Relaxed structures: W2Se3Te

In W2Se3Te, one Te atom in 4 was replaced by As, Sb or I. All runs used one cell of 24 atoms, in which the atoms and the lattice relaxed.

W2Se3Te (P2/m), relaxed in rVV10 (our DFT code):
{"group": "P2/m", "cell": {"a": 5.896, "b": 3.413, "c": 13.537, "beta": 91.06}, "sites": [["Se", "2m", 0.318, 0, 0.1353], ["Se", "2m", 0.3267, 0, 0.3842], ["Se", "2n", 0.1707, 0.5, 0.6189], ["Te", "2n", 0.1838, 0.5, 0.8821], ["W", "2m", 0.3478, 0, 0.7405], ["W", "2n", 0.1603, 0.5, 0.259]]}

W2Se3Te (P2/m), relaxed in vdW-DF2 (VASP):
{"group": "P2/m", "cell": {"a": 6.064, "b": 3.51, "c": 14.12, "beta": 91.29}, "sites": [["Se", "2m", 0.3162, 0, 0.1406], ["Se", "2m", 0.3272, 0, 0.3802], ["Se", "2n", 0.1705, 0.5, 0.6234], ["Te", "2n", 0.185, 0.5, 0.8762], ["W", "2m", 0.349, 0, 0.7402], ["W", "2n", 0.1603, 0.5, 0.2596]]}

W2Se3Te (P2/m), relaxed in HSE06+D3(BJ) (our DFT code):
{"group": "P2/m", "cell": {"a": 5.681, "b": 3.288, "c": 12.831, "beta": 90.87}, "sites": [["Se", "2m", 0.3219, 0, 0.1292], ["Se", "2m", 0.3281, 0, 0.3875], ["Se", "2n", 0.169, 0.5, 0.615], ["Te", "2n", 0.1811, 0.5, 0.8884], ["W", "2m", 0.3446, 0, 0.7414], ["W", "2n", 0.1621, 0.5, 0.2577]]}

As substituting for Te in W2Se3Te (P2/m), 1 in 4, spin-polarized, relaxed in r2SCAN+D3(BJ) (our DFT code):
24
Lattice="-5.7949 -3.348 0.0279 5.7949 -3.348 -0.0279 -0.0712 -3.348 13.2274" pbc="T T T"
Te -1.033 -5.022 1.537
Te -1.018 -1.674 1.524
Se 1.874 -3.344 1.745
Se -3.921 -3.352 1.773
W 0.941 -5.022 3.394
W 3.787 -3.353 3.388
W -2.008 -3.343 3.416
W 0.939 -1.674 3.399
Se -1.004 -5.022 5.022
Se 4.794 -5.022 5
Se 1.881 -6.695 5.054
Se 1.881 -3.349 5.054
Se -1.95 -6.697 8.207
Se 0.928 -5.022 8.164
Se -1.95 -3.347 8.207
Se -4.862 -5.022 8.273
W 1.91 -6.64 9.831
W -1.015 -8.37 9.853
W -3.885 -6.752 9.859
W -0.955 -5.022 9.85
Se -1.949 -6.689 11.489
Se 3.846 -6.703 11.461
As 0.949 -5.022 11.532
Te 0.968 -8.37 11.695

As substituting for Te in W2Se3Te (P2/m), 1 in 4, spin-polarized, relaxed in rVV10 (our DFT code):
24
Lattice="-5.8871 -3.4024 0.0324 5.8871 -3.4024 -0.0324 -0.0819 -3.4024 13.3667" pbc="T T T"
Te -1.059 -5.104 1.541
Te -1.042 -1.701 1.525
Se 1.896 -3.398 1.749
Se -3.991 -3.407 1.781
W 0.949 -5.104 3.432
W 3.841 -3.408 3.424
W 0.946 -1.701 3.437
W -2.046 -3.397 3.457
Se 1.905 -6.804 5.126
Se -1.025 -5.104 5.095
Se 4.864 -5.104 5.07
Se 1.905 -3.403 5.126
Se 0.939 -5.104 8.23
Se -1.985 -6.805 8.274
Se -4.943 -5.104 8.345
Se -1.985 -3.402 8.274
W 1.938 -6.748 9.93
W -1.035 -8.506 9.953
W -3.949 -6.861 9.962
W -0.975 -5.104 9.952
Se -1.982 -6.799 11.624
Se 3.905 -6.811 11.591
As 0.963 -5.104 11.671
Te 0.982 -8.506 11.83

As substituting for Te in W2Se3Te (P2/m), 1 in 4, spin-polarized, relaxed in vdW-DF2 (VASP) (doubtful):
24
Lattice="-6.0629 -3.5043 0.0425 6.0629 -3.5043 -0.0425 -0.1044 -3.5043 13.9089" pbc="T T T"
Te -1.107 -5.256 1.681
Te -1.094 -1.752 1.671
Se -4.132 -3.508 1.932
Se 1.931 -3.501 1.89
W 0.963 -5.256 3.576
W -2.129 -3.501 3.601
W 3.934 -3.508 3.559
W 0.961 -1.752 3.58
Se -1.072 -5.256 5.24
Se 4.993 -5.256 5.202
Se 1.947 -7.008 5.273
Se 1.947 -3.505 5.273
Se 0.964 -5.256 8.633
Se -2.046 -7.015 8.674
Se -2.046 -3.497 8.674
Se -5.1 -5.256 8.759
W 2 -6.961 10.328
W -1.067 -8.761 10.36
W -4.063 -7.056 10.37
W -1.018 -5.256 10.35
Se -2.039 -7.003 12.027
Se 4.023 -7.014 11.985
As 0.99 -5.256 12.024
Te 1.007 -8.761 12.243

Sb substituting for Te in W2Se3Te (P2/m), 1 in 4, relaxed in r2SCAN+D3(BJ) (our DFT code):
24
Lattice="-5.7998 -3.3478 0.0544 5.7998 -3.3478 -0.0544 -0.13 -3.3478 13.4151" pbc="T T T"
Te -1.079 -5.022 1.613
Te -1.082 -1.674 1.61
Se 1.826 -3.351 1.82
Se -3.973 -3.345 1.875
W 0.895 -5.022 3.478
W -2.052 -3.347 3.508
W 3.748 -3.348 3.454
W 0.896 -1.674 3.47
Se 1.847 -6.698 5.128
Se -1.04 -5.022 5.112
Se 4.762 -5.022 5.057
Se 1.847 -3.346 5.128
Se -1.974 -6.689 8.286
Se 0.911 -5.022 8.255
Se -1.974 -3.355 8.286
Se -4.888 -5.022 8.383
W -1.059 -8.37 9.935
W 1.915 -6.635 9.899
W -0.979 -5.022 9.934
W -3.885 -6.756 9.953
Se 3.843 -6.701 11.534
Se -1.956 -6.69 11.588
Te 0.944 -8.37 11.765
Sb 0.949 -5.022 11.911

Sb substituting for Te in W2Se3Te (P2/m), 1 in 4, relaxed in rVV10 (our DFT code):
24
Lattice="-5.8968 -3.4009 0.0602 5.8968 -3.4009 -0.0602 -0.1445 -3.4009 13.5459" pbc="T T T"
Te -1.106 -5.101 1.613
Te -1.11 -1.7 1.611
Se 1.849 -3.404 1.822
Se -4.048 -3.398 1.882
W 0.902 -5.101 3.512
W -2.092 -3.401 3.546
W 3.804 -3.401 3.486
W 0.903 -1.7 3.505
Se 4.837 -5.101 5.121
Se 1.872 -6.804 5.194
Se -1.063 -5.101 5.182
Se 1.872 -3.399 5.194
Se -2.017 -6.795 8.349
Se 0.919 -5.101 8.313
Se -2.017 -3.408 8.349
Se -4.976 -5.101 8.45
W -1.079 -8.502 10.032
W 1.941 -6.738 9.99
W -1 -5.101 10.03
W -3.956 -6.866 10.05
Se -1.993 -6.797 11.716
Se 3.904 -6.807 11.656
Te 0.957 -8.502 11.896
Sb 0.961 -5.101 12.05

Sb substituting for Te in W2Se3Te (P2/m), 1 in 4, relaxed in vdW-DF2 (VASP):
24
Lattice="-6.0616 -3.5019 0.078 6.0616 -3.5019 -0.078 -0.1838 -3.5019 14.1315" pbc="T T T"
Te -1.167 -5.253 1.773
Te -1.17 -1.751 1.772
Se 1.867 -3.504 1.975
Se -4.195 -3.5 2.053
W 3.879 -3.502 3.632
W 0.905 -5.253 3.672
W -2.182 -3.502 3.71
W 0.905 -1.751 3.666
Se -1.117 -5.253 5.344
Se 4.947 -5.253 5.266
Se 1.901 -7.005 5.358
Se 1.901 -3.5 5.358
Se 0.934 -5.253 8.735
Se -2.08 -6.997 8.769
Se -2.08 -3.508 8.769
Se -5.128 -5.253 8.894
W 1.993 -6.933 10.412
W -1.132 -8.755 10.456
W -4.069 -7.075 10.49
W -1.037 -5.253 10.455
Se 4.01 -7.011 12.075
Se -2.051 -6.997 12.153
Te 0.978 -8.755 12.316
Sb 0.983 -5.253 12.475

I substituting for Te in W2Se3Te (P2/m), 1 in 4, relaxed in r2SCAN+D3(BJ) (our DFT code):
24
Lattice="-5.8011 -3.3533 0.0474 5.8011 -3.3533 -0.0474 -0.1136 -3.3533 13.4294" pbc="T T T"
Te -1.071 -5.03 1.605
Te -1.073 -1.677 1.606
Se 1.835 -3.353 1.813
Se -3.966 -3.354 1.86
W 3.755 -3.351 3.449
W 0.904 -5.03 3.466
W -2.046 -3.355 3.497
W 0.904 -1.677 3.466
Se 1.851 -6.707 5.122
Se -1.034 -5.03 5.104
Se 4.767 -5.03 5.054
Se 1.851 -3.353 5.122
Se -1.968 -6.7 8.281
Se 0.913 -5.03 8.349
Se -1.968 -3.36 8.281
Se -4.873 -5.03 8.368
W 1.966 -6.725 9.919
W -1.07 -5.03 9.948
W -1.033 -8.383 9.959
W -3.835 -6.688 9.967
Se -1.944 -6.711 11.626
Se 3.857 -6.702 11.579
Te 0.955 -8.383 11.814
I 0.959 -5.03 11.898

I substituting for Te in W2Se3Te (P2/m), 1 in 4, relaxed in rVV10 (our DFT code):
24
Lattice="-5.8856 -3.4078 0.0579 5.8856 -3.4078 -0.0579 -0.1384 -3.4078 13.5778" pbc="T T T"
Te -1.107 -5.112 1.61
Te -1.111 -1.704 1.615
Se 1.842 -3.408 1.825
Se -4.044 -3.407 1.882
W 0.897 -5.112 3.511
W -2.089 -3.412 3.546
W 3.797 -3.404 3.488
W 0.899 -1.704 3.509
Se 4.822 -5.112 5.125
Se 1.865 -6.816 5.197
Se -1.063 -5.112 5.188
Se 1.865 -3.407 5.197
Se -2.014 -6.803 8.364
Se -4.946 -5.112 8.448
Se 0.92 -5.112 8.379
Se -2.014 -3.421 8.364
W 1.957 -6.804 10.02
W -1.044 -5.112 10.045
W -1.045 -8.52 10.058
W -3.928 -6.827 10.078
Se -1.977 -6.816 11.748
Se 3.909 -6.816 11.69
Te 0.969 -8.52 11.954
I 0.98 -5.112 12.091

I substituting for Te in W2Se3Te (P2/m), 1 in 4, relaxed in vdW-DF2 (VASP):
24
Lattice="-6.0787 -3.5125 0.0631 6.0787 -3.5125 -0.0631 -0.1497 -3.5125 14.116" pbc="T T T"
Te -1.147 -5.269 1.759
Te -1.15 -1.756 1.76
Se -4.183 -3.513 2.027
Se 1.895 -3.512 1.964
W 3.908 -3.51 3.625
W 0.929 -5.269 3.654
W -2.171 -3.515 3.688
W 0.929 -1.756 3.653
Se 1.921 -7.025 5.345
Se -1.102 -5.269 5.325
Se 4.975 -5.269 5.259
Se 1.921 -3.512 5.345
Se -2.076 -7.019 8.731
Se -2.076 -3.518 8.731
Se 0.941 -5.269 8.839
Se -5.119 -5.269 8.851
W 2.075 -7.05 10.41
W -1.162 -5.269 10.438
W -1.107 -8.781 10.454
W -4.004 -7 10.473
Se 4.04 -7.02 12.1
Se -2.039 -7.03 12.163
Te 0.997 -8.781 12.33
I 1.007 -5.269 12.465
